Relaxed structures from a DFT study of B on N's site in GaN (P63mc)

They can include metastable forms and reference structures, such as a clean host or a free molecule. Learned potentials proposed many of the starting structures, and made any amorphous part.

A periodic cell (BGa36N35, charge +2, net moment 2 μB), relaxed in HSE06:
72
Lattice="9.5516 0 0 4.7758 8.2719 0 0 0 10.3689" pbc="T T T"
Ga 4.81 4.615 0.001
Ga 9.597 7.38 0.012
Ga 6.434 1.908 0.152
Ga 12.828 7.374 0.154
N 8.338 1.138 0.253
B 9.117 1.585 1.488
N 3.105 1.819 1.93
N 11.089 4.535 1.93
N 4.74 4.574 1.945
N 7.906 4.587 1.933
N 6.335 7.308 1.933
N 9.518 7.332 1.956
N 6.247 1.823 2.077
N 12.663 7.254 2.078
Ga 1.517 0.868 2.514
Ga 9.471 3.636 2.516
Ga 4.66 0.88 2.621
Ga 3.15 3.656 2.58
Ga 6.319 3.683 2.618
Ga 4.758 6.388 2.618
Ga 7.934 6.418 2.586
Ga 11.053 6.351 2.621
Ga 7.696 0.766 2.799
N 1.561 0.913 4.488
N 3.179 3.674 4.528
N 9.531 3.654 4.49
N 7.955 6.431 4.53
N 4.739 0.897 4.559
N 6.348 3.686 4.557
N 4.774 6.412 4.557
N 11.105 6.413 4.559
N 7.915 0.893 4.704
Ga 9.571 1.85 5.129
Ga 3.164 1.843 5.151
Ga 6.278 1.874 5.179
Ga 4.763 4.588 5.206
Ga 7.942 4.6 5.154
Ga 11.138 4.577 5.152
Ga 6.363 7.337 5.152
Ga 9.532 7.342 5.211
Ga 12.721 7.257 5.178
N 3.239 1.856 7.102
N 7.954 4.617 7.103
N 11.188 4.633 7.103
N 6.384 7.336 7.101
N 6.373 1.868 7.15
N 9.604 1.868 7.186
N 4.795 4.605 7.157
N 12.765 7.341 7.15
N 9.577 7.366 7.162
Ga 7.976 0.928 7.32
Ga 1.706 0.876 7.672
Ga 9.573 3.795 7.673
Ga 4.807 0.925 7.802
Ga 3.204 3.686 7.765
Ga 6.387 3.701 7.796
Ga 4.807 6.437 7.796
Ga 7.981 6.446 7.769
Ga 11.166 6.456 7.803
N 1.768 0.9 9.62
N 9.624 3.839 9.622
N 3.224 3.699 9.719
N 6.421 3.682 9.747
N 4.807 6.476 9.748
N 8.009 6.462 9.719
N 4.918 0.954 9.757
Ga 9.835 2.002 9.825
N 11.243 6.538 9.758
Ga 3.291 1.867 10.358
Ga 7.99 4.632 10.359
Ga 11.222 4.673 10.359
Ga 6.414 7.361 10.359

A periodic cell (BGa36N35, charge +1, net moment 3 μB), relaxed in HSE06:
72
Lattice="9.5516 0 0 4.7758 8.2719 0 0 0 10.3689" pbc="T T T"
Ga 4.782 4.6 -0.001
N 3.207 1.846 1.944
N 6.348 1.846 1.944
B 9.553 1.837 1.938
N 7.948 4.612 1.946
N 11.162 4.611 1.945
N 6.377 7.333 1.948
N 12.733 7.331 1.946
N 4.779 4.596 1.952
N 9.554 7.353 1.955
Ga 4.778 0.908 2.603
Ga 3.195 3.683 2.597
Ga 6.364 3.684 2.597
Ga 4.781 6.426 2.597
Ga 7.967 6.438 2.6
Ga 11.136 6.44 2.603
Ga 1.729 0.841 2.654
Ga 7.831 0.844 2.652
Ga 9.552 3.835 2.654
N 4.78 0.92 4.546
N 3.189 3.681 4.544
N 6.372 3.68 4.545
N 4.781 6.436 4.545
N 7.966 6.439 4.545
N 11.147 6.438 4.546
N 1.61 0.913 4.574
N 7.95 0.913 4.575
N 9.556 3.696 4.575
Ga 9.556 1.841 5.177
Ga 3.204 1.853 5.197
Ga 6.357 1.853 5.197
Ga 4.78 4.599 5.188
Ga 7.946 4.608 5.198
Ga 11.166 4.607 5.2
Ga 6.371 7.336 5.198
Ga 12.742 7.336 5.198
Ga 9.556 7.356 5.195
N 3.191 1.842 7.139
N 6.361 1.843 7.139
N 9.552 1.838 7.131
N 4.777 4.595 7.139
N 7.953 4.599 7.14
N 11.151 4.599 7.142
N 6.368 7.344 7.139
N 12.737 7.343 7.139
N 9.552 7.353 7.141
Ga 1.604 0.912 7.738
Ga 7.949 0.912 7.738
Ga 9.551 3.689 7.74
Ga 4.777 0.917 7.779
Ga 3.189 3.678 7.78
Ga 6.365 3.679 7.782
Ga 4.777 6.429 7.781
Ga 7.963 6.435 7.781
Ga 11.142 6.436 7.78
N 1.618 0.911 9.701
N 4.782 0.92 9.73
N 7.945 0.912 9.7
N 3.19 3.681 9.733
N 6.374 3.682 9.734
N 9.558 3.705 9.703
N 4.783 6.438 9.734
N 7.968 6.44 9.732
N 11.148 6.44 9.731
Ga 9.557 1.842 10.163
Ga 3.196 1.845 10.353
Ga 6.367 1.845 10.353
Ga 7.96 4.605 10.359
Ga 11.155 4.605 10.355
Ga 6.375 7.351 10.359
Ga 9.558 7.357 10.365
Ga 12.74 7.351 10.355

A periodic cell (BGa36N35, net moment 2 μB), relaxed in HSE06:
72
Lattice="9.5516 0 0 4.7758 8.2719 0 0 0 10.3689" pbc="T T T"
Ga 4.782 4.596 0.004
Ga 7.979 4.582 0.005
Ga 11.141 4.584 0.005
N 3.211 1.847 1.935
N 6.338 1.855 1.945
B 9.547 1.886 1.924
N 6.383 7.32 1.938
N 4.762 4.603 1.955
N 7.933 4.633 1.957
N 11.132 4.611 1.963
N 9.553 7.359 1.955
N 12.728 7.359 1.957
Ga 1.677 0.861 2.575
Ga 4.775 0.916 2.595
Ga 3.17 3.684 2.589
Ga 6.359 3.695 2.591
Ga 4.775 6.441 2.587
Ga 7.966 6.439 2.597
Ga 11.136 6.439 2.601
Ga 7.863 0.907 2.659
Ga 9.503 3.756 2.687
N 1.599 0.923 4.536
N 4.779 0.926 4.543
N 3.182 3.688 4.542
N 6.369 3.689 4.547
N 4.776 6.441 4.541
N 7.964 6.448 4.548
N 11.148 6.447 4.55
N 7.941 0.92 4.592
N 9.549 3.727 4.625
Ga 3.192 1.854 5.174
Ga 6.354 1.859 5.199
Ga 9.553 1.858 5.163
Ga 4.775 4.604 5.183
Ga 7.945 4.62 5.212
Ga 11.156 4.617 5.206
Ga 12.739 7.349 5.196
Ga 6.367 7.353 5.177
Ga 9.556 7.362 5.191
N 3.198 1.843 7.119
N 6.364 1.845 7.141
N 9.559 1.831 7.122
N 4.776 4.594 7.138
N 6.372 7.336 7.12
N 12.737 7.341 7.14
N 9.557 7.351 7.141
N 7.953 4.596 7.154
N 11.152 4.598 7.151
Ga 1.612 0.906 7.725
Ga 7.96 0.914 7.745
Ga 4.78 0.917 7.775
Ga 3.187 3.675 7.781
Ga 6.365 3.679 7.789
Ga 9.554 3.672 7.757
Ga 4.779 6.431 7.779
Ga 7.965 6.432 7.782
Ga 11.146 6.431 7.791
N 1.661 0.879 9.651
N 4.798 0.916 9.725
N 7.959 0.904 9.688
N 3.192 3.676 9.733
N 6.376 3.678 9.739
N 9.564 3.665 9.71
N 4.785 6.434 9.732
N 7.982 6.421 9.729
N 11.153 6.427 9.741
Ga 3.202 1.832 10.345
Ga 9.612 1.774 10.258
Ga 6.39 1.837 10.356
Ga 6.39 7.341 10.352
Ga 9.563 7.352 10.367
Ga 12.743 7.357 10.366

A periodic cell (BGa36N35, charge -2), relaxed in HSE06:
72
Lattice="9.5516 0 0 4.7758 8.2719 0 0 0 10.3689" pbc="T T T"
Ga 3.174 1.83 0.011
Ga 6.392 1.83 0.013
Ga 9.558 1.845 0.012
Ga 4.785 4.603 0.018
Ga 7.987 4.591 0.013
Ga 11.131 4.592 0.01
Ga 6.376 7.383 0.015
Ga 9.557 7.357 0.007
Ga 12.74 7.382 0.014
N 3.231 1.832 1.953
N 6.322 1.83 1.954
B 9.549 1.832 1.96
N 4.78 4.598 1.962
N 7.949 4.634 1.955
N 11.161 4.637 1.952
N 6.398 7.322 1.956
N 12.705 7.317 1.955
N 9.552 7.352 1.958
Ga 1.581 0.933 2.598
Ga 4.775 0.916 2.591
Ga 7.97 0.925 2.596
Ga 3.172 3.669 2.572
Ga 6.389 3.666 2.574
Ga 9.557 3.656 2.594
Ga 7.96 6.432 2.59
Ga 11.142 6.432 2.591
Ga 4.777 6.458 2.574
N 3.191 3.681 4.54
N 6.373 3.679 4.541
N 4.78 6.438 4.542
N 1.636 0.902 4.602
N 4.781 0.918 4.55
N 7.928 0.901 4.601
N 9.558 3.723 4.598
N 7.967 6.438 4.55
N 11.144 6.438 4.551
Ga 9.557 1.842 5.107
Ga 3.196 1.843 5.187
Ga 6.366 1.841 5.186
Ga 4.782 4.6 5.173
Ga 7.962 4.603 5.185
Ga 11.153 4.604 5.186
Ga 6.375 7.351 5.186
Ga 9.555 7.355 5.185
Ga 12.736 7.351 5.187
N 3.199 1.85 7.136
N 6.353 1.848 7.135
N 9.552 1.837 7.094
N 4.778 4.596 7.137
N 7.944 4.602 7.134
N 11.162 4.601 7.136
N 6.367 7.335 7.136
N 12.738 7.334 7.136
N 9.552 7.352 7.141
Ga 1.592 0.92 7.738
Ga 7.96 0.919 7.738
Ga 9.552 3.676 7.737
Ga 4.776 0.922 7.79
Ga 3.187 3.678 7.791
Ga 6.368 3.676 7.79
Ga 4.777 6.433 7.791
Ga 7.958 6.432 7.791
Ga 11.146 6.431 7.79
N 1.625 0.91 9.656
N 4.782 0.922 9.731
N 7.939 0.909 9.655
N 3.192 3.682 9.739
N 6.376 3.681 9.738
N 9.559 3.712 9.654
N 4.783 6.442 9.739
N 7.967 6.439 9.731
N 11.149 6.44 9.731

A periodic cell (BGa36N35, charge -1, net moment 1 μB), relaxed in HSE06:
72
Lattice="9.5516 0 0 4.7758 8.2719 0 0 0 10.3689" pbc="T T T"
Ga 6.401 1.833 -0.001
Ga 4.78 4.596 0.011
Ga 7.981 4.598 0
Ga 11.132 4.596 0
Ga 6.378 7.371 0
Ga 9.563 7.361 0.003
Ga 12.747 7.384 0.003
B 9.572 1.862 1.913
N 7.921 4.649 1.948
N 6.389 7.29 1.948
N 3.188 1.819 1.953
N 6.364 1.831 1.956
N 4.757 4.576 1.961
N 11.137 4.621 1.953
N 12.727 7.338 1.958
N 9.558 7.357 1.957
Ga 1.578 0.842 2.612
Ga 4.775 0.918 2.592
Ga 3.15 3.66 2.583
Ga 6.372 3.677 2.581
Ga 9.495 3.708 2.607
Ga 4.776 6.424 2.581
Ga 7.968 6.439 2.597
Ga 11.142 6.434 2.594
Ga 7.948 0.894 2.665
N 4.787 0.922 4.545
N 3.186 3.68 4.541
N 6.372 3.684 4.542
N 4.783 6.433 4.543
N 11.15 6.447 4.549
N 1.625 0.9 4.588
N 7.94 0.906 4.609
N 9.552 3.723 4.591
N 7.97 6.444 4.553
Ga 9.565 1.852 5.135
Ga 3.197 1.841 5.178
Ga 6.364 1.851 5.193
Ga 4.777 4.596 5.179
Ga 7.957 4.611 5.192
Ga 11.152 4.611 5.182
Ga 6.375 7.346 5.194
Ga 12.744 7.343 5.199
Ga 9.559 7.36 5.19
N 3.203 1.849 7.125
N 6.361 1.849 7.138
N 9.561 1.845 7.102
N 4.777 4.595 7.138
N 7.943 4.606 7.135
N 11.164 4.607 7.128
N 6.368 7.333 7.136
N 12.742 7.34 7.142
N 9.557 7.357 7.144
Ga 1.603 0.916 7.729
Ga 7.968 0.924 7.738
Ga 9.555 3.69 7.73
Ga 4.779 0.925 7.787
Ga 3.187 3.677 7.785
Ga 6.367 3.679 7.789
Ga 4.779 6.43 7.79
Ga 7.964 6.436 7.788
Ga 11.149 6.434 7.789
N 1.637 0.901 9.645
N 9.559 3.727 9.646
N 4.791 0.928 9.735
N 7.959 0.918 9.665
N 3.188 3.679 9.737
N 6.375 3.68 9.739
N 4.782 6.437 9.74
N 7.973 6.443 9.731
N 11.158 6.445 9.736
Ga 9.588 1.86 10.306
Ga 3.176 1.829 10.366

A periodic cell (BGa36N35, charge +2), relaxed in HSE06:
72
Lattice="9.5516 0 0 4.7758 8.2719 0 0 0 10.3689" pbc="T T T"
Ga 9.612 1.769 0.01
N 3.184 1.821 1.937
N 6.353 1.83 1.859
N 4.747 4.594 1.948
N 7.919 4.668 1.859
N 6.376 7.339 1.932
N 9.569 7.346 1.939
N 11.069 4.52 1.971
N 12.749 7.398 1.958
Ga 8.043 1.064 2.441
Ga 6.374 3.674 2.442
Ga 1.557 0.913 2.477
Ga 4.799 0.906 2.546
Ga 9.398 3.613 2.511
Ga 4.781 6.443 2.543
Ga 3.159 3.652 2.555
Ga 7.973 6.447 2.553
Ga 11.145 6.421 2.561
B 8.149 2.685 4.018
N 6.778 3.45 4.39
N 1.643 0.899 4.473
N 4.807 0.901 4.511
N 8.048 1.12 4.529
N 3.205 3.659 4.518
N 4.813 6.438 4.508
N 7.996 6.438 4.521
N 11.175 6.426 4.523
N 9.46 3.567 4.61
Ga 3.226 1.815 5.156
Ga 11.16 4.585 5.177
Ga 4.69 4.656 5.192
Ga 6.412 7.347 5.157
Ga 9.582 7.347 5.176
Ga 12.766 7.358 5.153
Ga 6.31 1.765 5.271
Ga 7.999 4.71 5.3
Ga 9.758 1.743 5.351
N 3.207 1.82 7.104
N 4.801 4.576 7.091
N 11.154 4.574 7.115
N 6.392 7.338 7.103
N 9.58 7.335 7.114
N 12.757 7.349 7.09
N 6.382 1.819 7.165
N 9.603 1.803 7.218
N 7.977 4.593 7.191
Ga 1.655 0.878 7.807
Ga 4.78 0.889 7.778
Ga 7.985 0.893 7.787
Ga 3.194 3.649 7.764
Ga 6.378 3.666 7.78
Ga 9.579 3.656 7.805
Ga 4.801 6.433 7.757
Ga 7.985 6.449 7.786
Ga 11.165 6.418 7.769
N 1.647 0.882 9.728
N 4.791 0.897 9.705
N 7.992 0.901 9.726
N 3.193 3.662 9.711
N 6.368 3.674 9.708
N 4.793 6.423 9.703
N 7.99 6.439 9.707
N 11.169 6.407 9.724
N 9.566 3.626 9.758
Ga 6.376 1.823 10.298
Ga 4.775 4.59 10.344
Ga 7.969 4.603 10.305
Ga 3.22 1.827 10.354
Ga 11.149 4.568 10.367
Ga 6.393 7.319 10.355
Ga 9.579 7.34 10.355
Ga 12.754 7.337 10.36

A periodic cell (BGa36N35, charge +4), relaxed in DD-RSH-CAM:
72
Lattice="9.5516 0 0 4.7758 8.2719 0 0 0 10.3689" pbc="T T T"
N 3.196 1.831 1.935
N 6.392 1.823 1.891
N 4.791 4.587 1.946
N 7.982 4.581 1.892
N 11.158 4.563 1.946
N 6.386 7.341 1.937
N 9.576 7.336 1.934
N 12.771 7.352 1.944
Ga 7.995 0.926 2.419
Ga 9.56 3.645 2.425
Ga 6.387 3.664 2.428
Ga 4.804 0.894 2.541
Ga 4.809 6.424 2.55
Ga 7.993 6.416 2.539
Ga 11.153 6.428 2.546
Ga 1.684 0.863 2.572
Ga 3.208 3.658 2.551
B 7.974 2.743 4.365
N 9.268 3.47 4.443
N 1.647 0.886 4.503
N 4.758 0.884 4.5
N 7.982 1.242 4.452
N 6.682 3.479 4.473
N 3.216 3.654 4.517
N 4.816 6.431 4.515
N 11.165 6.434 4.513
N 7.982 6.461 4.5
Ga 3.212 1.816 5.186
Ga 4.741 4.626 5.19
Ga 11.279 4.649 5.207
Ga 6.407 7.34 5.186
Ga 9.561 7.347 5.179
Ga 12.767 7.267 5.188
Ga 6.204 1.718 5.309
Ga 9.75 1.725 5.309
Ga 7.983 4.788 5.304
N 3.201 1.819 7.12
N 4.809 4.574 7.09
N 11.155 4.576 7.098
N 6.392 7.341 7.12
N 9.57 7.339 7.114
N 12.757 7.351 7.09
N 6.37 1.812 7.176
N 9.588 1.814 7.181
N 7.982 4.601 7.173
Ga 1.643 0.886 7.799
Ga 4.767 0.885 7.804
Ga 7.973 0.895 7.773
Ga 3.21 3.646 7.765
Ga 6.383 3.666 7.783
Ga 9.576 3.672 7.774
Ga 4.811 6.426 7.762
Ga 11.15 6.433 7.766
Ga 7.983 6.453 7.803
N 1.616 0.908 9.748
N 4.784 0.903 9.728
N 7.978 0.903 9.723
N 3.208 3.67 9.707
N 6.385 3.672 9.713
N 9.578 3.674 9.728
N 4.799 6.424 9.704
N 7.983 6.441 9.727
N 11.172 6.423 9.71
Ga 9.571 1.829 10.212
Ga 3.21 1.837 10.347
Ga 6.369 1.83 10.303
Ga 4.792 4.591 10.331
Ga 7.971 4.605 10.308
Ga 11.182 4.592 10.333
Ga 12.763 7.326 10.331
Ga 6.387 7.334 10.35
Ga 9.577 7.342 10.351

A periodic cell (BGa36N35, charge +3, net moment 1 μB), relaxed in DD-RSH-CAM:
72
Lattice="9.5516 0 0 4.7758 8.2719 0 0 0 10.3689" pbc="T T T"
N 3.19 1.828 1.939
N 6.366 1.822 1.874
N 7.958 4.625 1.875
N 6.38 7.341 1.938
N 9.571 7.342 1.939
N 12.763 7.373 1.949
N 11.122 4.545 1.953
N 4.779 4.586 1.95
Ga 8.006 0.983 2.437
Ga 6.392 3.663 2.441
Ga 1.635 0.883 2.546
Ga 4.8 0.899 2.548
Ga 9.491 3.632 2.462
Ga 4.796 6.429 2.549
Ga 7.984 6.43 2.549
Ga 3.188 3.658 2.554
Ga 11.149 6.425 2.554
B 8.081 2.709 4.161
N 6.751 3.458 4.416
N 1.657 0.884 4.502
N 4.792 0.895 4.511
N 8.034 1.166 4.486
N 9.401 3.518 4.511
N 3.197 3.658 4.518
N 4.806 6.439 4.513
N 7.991 6.445 4.513
N 11.165 6.426 4.516
Ga 3.227 1.819 5.175
Ga 11.173 4.596 5.178
Ga 4.681 4.655 5.203
Ga 6.409 7.334 5.176
Ga 9.574 7.346 5.18
Ga 12.757 7.327 5.168
Ga 9.763 1.723 5.338
Ga 6.27 1.754 5.285
Ga 7.986 4.739 5.296
N 3.203 1.82 7.116
N 4.799 4.578 7.096
N 11.151 4.575 7.103
N 6.39 7.34 7.116
N 9.572 7.339 7.116
N 12.755 7.35 7.092
N 6.375 1.818 7.168
N 9.595 1.808 7.204
N 7.977 4.597 7.177
Ga 1.65 0.882 7.809
Ga 4.773 0.888 7.792
Ga 7.976 0.893 7.778
Ga 3.195 3.65 7.765
Ga 6.377 3.668 7.779
Ga 9.577 3.667 7.785
Ga 4.802 6.431 7.763
Ga 11.156 6.424 7.762
Ga 7.983 6.451 7.795
N 1.627 0.9 9.748
N 4.784 0.901 9.718
N 7.981 0.903 9.725
N 3.2 3.667 9.709
N 6.376 3.674 9.71
N 9.572 3.66 9.739
N 4.795 6.425 9.707
N 7.983 6.443 9.719
N 11.169 6.418 9.713
Ga 6.368 1.829 10.302
Ga 9.583 1.812 10.274
Ga 4.784 4.591 10.34
Ga 7.968 4.608 10.307
Ga 11.168 4.586 10.349
Ga 12.756 7.331 10.346
Ga 3.215 1.836 10.354
Ga 6.388 7.328 10.357
Ga 9.578 7.341 10.354

A periodic cell (BGa36N35, charge +2, net moment 2 μB), relaxed in DD-RSH-CAM:
72
Lattice="9.5516 0 0 4.7758 8.2719 0 0 0 10.3689" pbc="T T T"
Ga 4.809 4.615 0
Ga 9.597 7.379 0.012
Ga 6.431 1.911 0.156
Ga 12.829 7.37 0.157
N 8.333 1.135 0.251
B 9.113 1.583 1.482
N 3.107 1.821 1.93
N 11.091 4.536 1.929
N 4.74 4.574 1.945
N 7.905 4.589 1.932
N 6.336 7.306 1.933
N 9.518 7.332 1.957
N 6.246 1.825 2.08
N 12.664 7.252 2.081
Ga 1.528 0.862 2.518
Ga 9.471 3.649 2.52
Ga 4.661 0.881 2.621
Ga 3.151 3.657 2.58
Ga 6.32 3.684 2.618
Ga 4.759 6.387 2.619
Ga 7.936 6.418 2.586
Ga 11.054 6.351 2.621
Ga 7.688 0.761 2.802
N 1.562 0.913 4.492
N 3.18 3.675 4.529
N 9.532 3.656 4.494
N 7.956 6.432 4.531
N 4.739 0.897 4.559
N 6.349 3.687 4.557
N 4.775 6.412 4.558
N 11.105 6.414 4.559
N 7.915 0.893 4.708
Ga 9.571 1.85 5.13
Ga 3.166 1.844 5.151
Ga 6.278 1.875 5.178
Ga 4.764 4.588 5.206
Ga 7.942 4.601 5.154
Ga 11.14 4.579 5.152
Ga 6.363 7.335 5.152
Ga 9.533 7.343 5.211
Ga 12.721 7.256 5.177
N 3.24 1.855 7.103
N 6.371 1.869 7.149
N 7.954 4.618 7.103
N 11.188 4.633 7.104
N 6.384 7.335 7.101
N 12.765 7.339 7.148
N 9.604 1.867 7.188
N 4.795 4.605 7.157
N 9.577 7.366 7.163
Ga 7.974 0.927 7.311
Ga 1.707 0.876 7.67
Ga 9.573 3.796 7.671
Ga 4.808 0.926 7.802
Ga 3.204 3.687 7.764
Ga 6.388 3.7 7.795
Ga 4.807 6.438 7.795
Ga 7.981 6.446 7.769
Ga 11.166 6.457 7.802
N 1.767 0.901 9.618
N 9.624 3.838 9.619
N 3.223 3.698 9.719
N 6.42 3.682 9.748
N 4.807 6.476 9.748
N 8.009 6.462 9.72
N 4.917 0.954 9.758
Ga 9.829 1.998 9.817
N 11.243 6.537 9.759
Ga 3.288 1.866 10.357
Ga 7.99 4.631 10.357
Ga 11.22 4.671 10.358
Ga 6.413 7.362 10.357

A periodic cell (BGa36N35, charge +1, net moment 3 μB), relaxed in DD-RSH-CAM:
72
Lattice="9.5516 0 0 4.7758 8.2719 0 0 0 10.3689" pbc="T T T"
Ga 4.782 4.6 0.004
N 3.206 1.843 1.948
N 6.349 1.843 1.948
B 9.553 1.837 1.929
N 7.95 4.613 1.95
N 11.159 4.611 1.946
N 12.73 7.333 1.948
N 4.778 4.596 1.959
N 6.379 7.335 1.951
N 9.553 7.353 1.958
Ga 4.778 0.911 2.601
Ga 3.191 3.681 2.597
Ga 6.367 3.683 2.597
Ga 4.781 6.431 2.597
Ga 7.965 6.436 2.598
Ga 11.139 6.438 2.6
Ga 1.736 0.837 2.659
Ga 7.825 0.84 2.656
Ga 9.553 3.844 2.658
N 4.781 0.921 4.546
N 3.191 3.681 4.546
N 6.372 3.681 4.546
N 4.782 6.436 4.546
N 7.967 6.439 4.546
N 11.147 6.439 4.546
N 1.615 0.911 4.577
N 7.946 0.911 4.577
N 9.556 3.702 4.577
Ga 9.555 1.841 5.165
Ga 3.206 1.854 5.2
Ga 6.356 1.854 5.2
Ga 4.781 4.599 5.19
Ga 7.945 4.609 5.2
Ga 11.167 4.608 5.199
Ga 6.371 7.335 5.199
Ga 12.742 7.335 5.199
Ga 9.556 7.356 5.196
N 3.194 1.844 7.141
N 6.357 1.845 7.142
N 9.552 1.837 7.126
N 4.776 4.595 7.142
N 7.949 4.601 7.142
N 11.154 4.601 7.14
N 6.368 7.339 7.14
N 12.737 7.339 7.14
N 9.552 7.352 7.143
Ga 1.608 0.909 7.729
Ga 7.945 0.909 7.728
Ga 9.552 3.694 7.729
Ga 4.777 0.916 7.782
Ga 3.189 3.68 7.783
Ga 6.364 3.68 7.783
Ga 4.777 6.428 7.783
Ga 7.964 6.436 7.784
Ga 11.142 6.436 7.782
N 1.618 0.911 9.69
N 4.782 0.923 9.735
N 7.946 0.912 9.688
N 3.19 3.68 9.738
N 6.375 3.681 9.738
N 9.556 3.705 9.691
N 4.782 6.439 9.738
N 7.967 6.439 9.736
N 11.149 6.439 9.735
Ga 9.557 1.842 10.135
Ga 3.191 1.843 10.355
Ga 6.372 1.843 10.355
Ga 7.963 4.602 10.36
Ga 11.151 4.601 10.354
Ga 6.374 7.354 10.36
Ga 9.557 7.357 10.366
Ga 12.741 7.355 10.355

A periodic cell (BGa36N35, net moment 2 μB), relaxed in DD-RSH-CAM:
72
Lattice="9.5516 0 0 4.7758 8.2719 0 0 0 10.3689" pbc="T T T"
Ga 4.781 4.596 0.004
Ga 7.978 4.583 0.004
Ga 11.142 4.585 0.004
N 3.212 1.848 1.934
N 6.337 1.855 1.945
B 9.547 1.887 1.923
N 6.383 7.318 1.937
N 4.762 4.603 1.955
N 7.931 4.634 1.956
N 11.134 4.611 1.962
N 9.553 7.359 1.955
N 12.728 7.357 1.958
Ga 1.686 0.855 2.579
Ga 4.775 0.915 2.595
Ga 3.171 3.684 2.589
Ga 6.359 3.695 2.591
Ga 4.775 6.44 2.587
Ga 7.966 6.439 2.597
Ga 11.136 6.439 2.601
Ga 7.853 0.902 2.664
Ga 9.503 3.769 2.693
N 1.6 0.922 4.539
N 4.779 0.926 4.543
N 3.182 3.688 4.543
N 6.369 3.689 4.548
N 4.776 6.441 4.542
N 7.965 6.448 4.549
N 7.941 0.92 4.596
N 9.549 3.728 4.629
N 11.148 6.447 4.55
Ga 3.192 1.854 5.174
Ga 6.354 1.859 5.2
Ga 9.553 1.858 5.163
Ga 4.775 4.603 5.183
Ga 7.944 4.62 5.213
Ga 11.157 4.618 5.207
Ga 12.739 7.348 5.197
Ga 6.367 7.352 5.177
Ga 9.556 7.361 5.191
N 3.198 1.843 7.119
N 6.363 1.845 7.142
N 9.559 1.831 7.122
N 4.776 4.594 7.139
N 6.371 7.335 7.121
N 12.737 7.34 7.14
N 9.556 7.351 7.141
N 7.952 4.596 7.155
N 11.153 4.598 7.152
Ga 1.612 0.906 7.723
Ga 7.959 0.913 7.743
Ga 4.78 0.917 7.775
Ga 3.187 3.675 7.78
Ga 6.365 3.679 7.788
Ga 9.554 3.673 7.755
Ga 4.779 6.431 7.779
Ga 7.965 6.432 7.781
Ga 11.146 6.431 7.79
N 1.664 0.878 9.649
N 4.798 0.916 9.725
N 7.956 0.902 9.687
N 3.192 3.676 9.734
N 6.375 3.679 9.739
N 9.564 3.668 9.709
N 4.785 6.434 9.733
N 7.982 6.422 9.729
N 11.153 6.428 9.741
Ga 9.612 1.774 10.241
Ga 3.203 1.833 10.344
Ga 6.388 1.837 10.355
Ga 6.39 7.34 10.351
Ga 9.563 7.352 10.367
Ga 12.743 7.357 10.365

A periodic cell (BGa36N35, charge -2), relaxed in DD-RSH-CAM:
72
Lattice="9.5516 0 0 4.7758 8.2719 0 0 0 10.3689" pbc="T T T"
Ga 3.172 1.831 0.01
Ga 6.392 1.829 0.01
Ga 4.783 4.601 0.022
Ga 7.987 4.588 0.011
Ga 11.13 4.59 0.009
Ga 6.374 7.383 0.011
Ga 9.556 7.356 0.006
Ga 12.739 7.382 0.01
N 3.235 1.832 1.953
N 6.316 1.831 1.953
B 9.547 1.832 1.957
N 4.779 4.598 1.968
N 7.946 4.638 1.954
N 11.164 4.64 1.953
N 6.399 7.318 1.954
N 12.704 7.312 1.953
N 9.551 7.352 1.96
Ga 1.592 0.926 2.599
Ga 4.775 0.917 2.594
Ga 7.957 0.918 2.598
Ga 3.17 3.668 2.572
Ga 6.389 3.666 2.573
Ga 9.557 3.67 2.597
Ga 7.96 6.433 2.592
Ga 11.142 6.433 2.593
Ga 4.778 6.459 2.573
N 3.193 3.682 4.542
N 6.373 3.681 4.542
N 4.782 6.437 4.543
N 1.64 0.901 4.606
N 4.782 0.918 4.555
N 7.924 0.899 4.605
N 9.559 3.727 4.604
N 7.97 6.44 4.555
N 11.145 6.439 4.555
Ga 9.557 1.841 5.099
Ga 3.198 1.844 5.188
Ga 6.365 1.843 5.188
Ga 4.783 4.601 5.174
Ga 7.962 4.605 5.186
Ga 11.154 4.605 5.187
Ga 12.738 7.349 5.187
Ga 6.377 7.35 5.187
Ga 9.557 7.356 5.189
N 3.202 1.85 7.138
N 6.351 1.849 7.137
N 9.551 1.837 7.09
N 4.777 4.596 7.14
N 7.943 4.603 7.136
N 11.163 4.603 7.137
N 6.367 7.334 7.137
N 12.738 7.332 7.137
N 9.552 7.352 7.146
Ga 1.593 0.92 7.733
Ga 7.959 0.919 7.733
Ga 9.553 3.676 7.732
Ga 4.777 0.922 7.792
Ga 3.187 3.678 7.79
Ga 6.368 3.678 7.789
Ga 4.777 6.433 7.79
Ga 7.958 6.432 7.792
Ga 11.147 6.432 7.792
N 1.63 0.908 9.65
N 7.935 0.907 9.65
N 9.559 3.717 9.649
N 4.781 0.922 9.734
N 3.192 3.682 9.739
N 6.373 3.681 9.739
N 4.781 6.439 9.739
N 7.965 6.438 9.735
N 11.149 6.439 9.734
Ga 9.558 1.845 10.359
